Relaxed structures: ZrTaNb4N6

One point defect at a time was put into ZrTaNb4N6: Ta-on-Zr antisite; Nb vacancy (site 2 of 4); Nb vacancy (site 3 of 4). The perfect cell has 48 atoms. Its lattice was held, and the atoms relaxed.

ZrTaNb4N6 (P3m1), relaxed in r2SCAN:
{"group": "P3m1", "cell": {"a": 2.994, "c": 16.76}, "sites": [["N", "1b", "1/3", "2/3", 0.1712], ["N", "1b", "1/3", "2/3", 0.3344], ["N", "1b", "1/3", "2/3", 0.5002], ["N", "1b", "1/3", "2/3", 0.6672], ["N", "1b", "1/3", "2/3", 0.8316], ["N", "1b", "1/3", "2/3", 0.9955], ["Nb", "1a", 0, 0, 0.2508], ["Nb", "1a", 0, 0, 0.583], ["Nb", "1a", 0, 0, 0.9162], ["Nb", "1c", "2/3", "1/3", 0.4171], ["Ta", "1c", "2/3", "1/3", 0.7494], ["Zr", "1c", "2/3", "1/3", 0.0835]]}

A neutral Ta-on-Zr antisite in ZrTaNb4N6 (P3m1), 48-atom cell, relaxed in r2SCAN:
{"group": "P3m1", "cell": {"a": 5.988, "c": 16.76}, "sites": [["N", "1b", "1/3", "2/3", 0.1715], ["N", "1b", "1/3", "2/3", 0.3344], ["N", "1b", "1/3", "2/3", 0.5002], ["N", "1b", "1/3", "2/3", 0.6672], ["N", "1b", "1/3", "2/3", 0.8316], ["N", "1b", "1/3", "2/3", 0.9951], ["N", "3d", 0.3262, 0.1631, 0.9971], ["N", "3d", 0.3262, 0.1631, 0.1696], ["N", "3d", 0.3333, 0.1666, 0.6673], ["N", "3d", 0.3333, 0.1667, 0.5001], ["N", "3d", 0.3342, 0.1671, 0.832], ["N", "3d", 0.3342, 0.1671, 0.3339], ["Nb", "1a", 0, 0, 0.4168], ["Nb", "1c", "2/3", "1/3", 0.2499], ["Nb", "1c", "2/3", "1/3", 0.583], ["Nb", "1c", "2/3", "1/3", 0.917], ["Nb", "3d", 0.1664, 0.3329, 0.9161], ["Nb", "3d", 0.1665, 0.3329, 0.2508], ["Nb", "3d", 0.1667, 0.3333, 0.583], ["Nb", "3d", 0.5, 0.0001, 0.4169], ["Ta", "1a", 0, 0, 0.0835], ["Ta", "1a", 0, 0, 0.7497], ["Ta", "3d", 0.5001, 0.0001, 0.7496], ["Zr", "3d", 0.0017, 0.5008, 0.0835]]}

A neutral Ta-on-Zr antisite in ZrTaNb4N6 (P3m1), 48-atom cell, relaxed in PBEsol:
{"group": "P3m1", "cell": {"a": 5.964, "c": 16.559}, "sites": [["N", "1b", "1/3", "2/3", 0.1717], ["N", "1b", "1/3", "2/3", 0.3346], ["N", "1b", "1/3", "2/3", 0.5002], ["N", "1b", "1/3", "2/3", 0.6669], ["N", "1b", "1/3", "2/3", 0.8315], ["N", "1b", "1/3", "2/3", 0.9952], ["N", "3d", 0.3262, 0.1631, 0.1697], ["N", "3d", 0.3262, 0.1631, 0.9972], ["N", "3d", 0.3333, 0.1666, 0.6669], ["N", "3d", 0.3333, 0.1666, 0.5001], ["N", "3d", 0.3343, 0.1672, 0.832], ["N", "3d", 0.3344, 0.1672, 0.3341], ["Nb", "1a", 0, 0, 0.4169], ["Nb", "1c", "2/3", "1/3", 0.25], ["Nb", "1c", "2/3", "1/3", 0.5829], ["Nb", "1c", "2/3", "1/3", 0.9171], ["Nb", "3d", 0.1665, 0.333, 0.916], ["Nb", "3d", 0.1665, 0.333, 0.251], ["Nb", "3d", 0.1667, 0.3333, 0.5829], ["Nb", "3d", 0.5001, 0.0001, 0.4171], ["Ta", "1a", 0, 0, 0.0836], ["Ta", "1a", 0, 0, 0.7495], ["Ta", "3d", 0.5001, 0.0001, 0.7494], ["Zr", "3d", 0.0014, 0.5007, 0.0836]]}

A neutral Nb vacancy (site 2 of 4) in ZrTaNb4N6 (P3m1), 48-atom cell, relaxed in r2SCAN:
{"group": "P3m1", "cell": {"a": 5.988, "c": 16.76}, "sites": [["N", "1c", "2/3", "1/3", 0.1724], ["N", "1c", "2/3", "1/3", 0.3378], ["N", "1c", "2/3", "1/3", 0.5036], ["N", "1c", "2/3", "1/3", 0.6642], ["N", "1c", "2/3", "1/3", 0.8281], ["N", "1c", "2/3", "1/3", 0.9943], ["N", "3d", 0.1647, 0.3293, 0.8291], ["N", "3d", 0.1648, 0.3296, 0.3367], ["N", "3d", 0.1668, 0.3335, 0.1723], ["N", "3d", 0.1668, 0.3335, 0.9943], ["N", "3d", 0.1728, 0.3456, 0.6667], ["N", "3d", 0.1731, 0.3462, 0.5008], ["Nb", "1a", 0, 0, 0.2524], ["Nb", "1a", 0, 0, 0.9145], ["Nb", "1b", "1/3", "2/3", 0.4181], ["Nb", "3d", 0.0133, 0.5066, 0.5831], ["Nb", "3d", 0.3314, 0.1657, 0.4223], ["Nb", "3d", 0.5003, 0.0005, 0.2527], ["Nb", "3d", 0.5003, 0.0005, 0.9142], ["Ta", "1b", "1/3", "2/3", 0.7485], ["Ta", "3d", 0.3311, 0.1656, 0.7442], ["Zr", "1b", "1/3", "2/3", 0.0835], ["Zr", "3d", 0.3335, 0.1668, 0.0835]]}

A neutral Nb vacancy (site 2 of 4) in ZrTaNb4N6 (P3m1), 48-atom cell, relaxed in PBEsol:
{"group": "P3m1", "cell": {"a": 5.964, "c": 16.559}, "sites": [["N", "1a", 0, 0, 0.1723], ["N", "1a", 0, 0, 0.3378], ["N", "1a", 0, 0, 0.503], ["N", "1a", 0, 0, 0.6643], ["N", "1a", 0, 0, 0.8283], ["N", "1a", 0, 0, 0.9945], ["N", "3d", 0.004, 0.502, 0.3366], ["N", "3d", 0.0044, 0.5022, 0.8294], ["N", "3d", 0.5001, 0.0003, 0.1723], ["N", "3d", 0.5001, 0.0003, 0.9945], ["N", "3d", 0.5055, 0.011, 0.6667], ["N", "3d", 0.5057, 0.0114, 0.5005], ["Nb", "1b", "1/3", "2/3", 0.2523], ["Nb", "1b", "1/3", "2/3", 0.9147], ["Nb", "1c", "2/3", "1/3", 0.418], ["Nb", "3d", 0.1677, 0.3354, 0.4222], ["Nb", "3d", 0.3328, 0.1664, 0.9143], ["Nb", "3d", 0.3329, 0.1664, 0.2527], ["Nb", "3d", 0.3443, 0.1721, 0.583], ["Ta", "1c", "2/3", "1/3", 0.7487], ["Ta", "3d", 0.1678, 0.3357, 0.7442], ["Zr", "1c", "2/3", "1/3", 0.0836], ["Zr", "3d", 0.1666, 0.3331, 0.0835]]}

A neutral Nb vacancy (site 3 of 4) in ZrTaNb4N6 (P3m1), 48-atom cell, relaxed in r2SCAN:
{"group": "P3m1", "cell": {"a": 5.988, "c": 16.76}, "sites": [["N", "1b", "1/3", "2/3", 0.1747], ["N", "1b", "1/3", "2/3", 0.338], ["N", "1b", "1/3", "2/3", 0.4972], ["N", "1b", "1/3", "2/3", 0.6639], ["N", "1b", "1/3", "2/3", 0.8305], ["N", "1b", "1/3", "2/3", 0.9958], ["N", "3d", 0.3296, 0.1648, 0.6651], ["N", "3d", 0.3304, 0.1652, 0.1735], ["N", "3d", 0.3332, 0.1666, 0.8306], ["N", "3d", 0.3338, 0.1669, 0.996], ["N", "3d", 0.3464, 0.1732, 0.5], ["N", "3d", 0.3472, 0.1736, 0.3349], ["Nb", "1c", "2/3", "1/3", 0.2514], ["Nb", "1c", "2/3", "1/3", 0.5826], ["Nb", "1c", "2/3", "1/3", 0.9162], ["Nb", "3d", 0.1657, 0.3314, 0.2556], ["Nb", "3d", 0.1657, 0.3314, 0.5782], ["Nb", "3d", 0.1667, 0.3335, 0.9161], ["Nb", "3d", 0.5068, 0.0136, 0.4171], ["Ta", "1a", 0, 0, 0.7478], ["Ta", "3d", 0.0002, 0.5001, 0.7476], ["Zr", "1a", 0, 0, 0.0848], ["Zr", "3d", 0.0012, 0.5006, 0.0853]]}

A neutral Nb vacancy (site 3 of 4) in ZrTaNb4N6 (P3m1), 48-atom cell, relaxed in PBEsol:
{"group": "P3m1", "cell": {"a": 5.964, "c": 16.559}, "sites": [["N", "1b", "1/3", "2/3", 0.1746], ["N", "1b", "1/3", "2/3", 0.3377], ["N", "1b", "1/3", "2/3", 0.4976], ["N", "1b", "1/3", "2/3", 0.6638], ["N", "1b", "1/3", "2/3", 0.8306], ["N", "1b", "1/3", "2/3", 0.9959], ["N", "3d", 0.3293, 0.1647, 0.665], ["N", "3d", 0.33, 0.165, 0.1733], ["N", "3d", 0.3333, 0.1667, 0.8307], ["N", "3d", 0.3336, 0.1668, 0.9961], ["N", "3d", 0.3449, 0.1724, 0.5003], ["N", "3d", 0.346, 0.173, 0.3347], ["Nb", "1c", "2/3", "1/3", 0.2512], ["Nb", "1c", "2/3", "1/3", 0.5827], ["Nb", "1c", "2/3", "1/3", 0.9161], ["Nb", "3d", 0.1656, 0.3313, 0.5782], ["Nb", "3d", 0.1657, 0.3313, 0.2555], ["Nb", "3d", 0.1668, 0.3335, 0.9161], ["Nb", "3d", 0.5055, 0.0111, 0.4173], ["Ta", "1a", 0, 0, 0.748], ["Ta", "3d", 0.0001, 0.5001, 0.7476], ["Zr", "1a", 0, 0, 0.0848], ["Zr", "3d", 0.001, 0.5005, 0.0853]]}
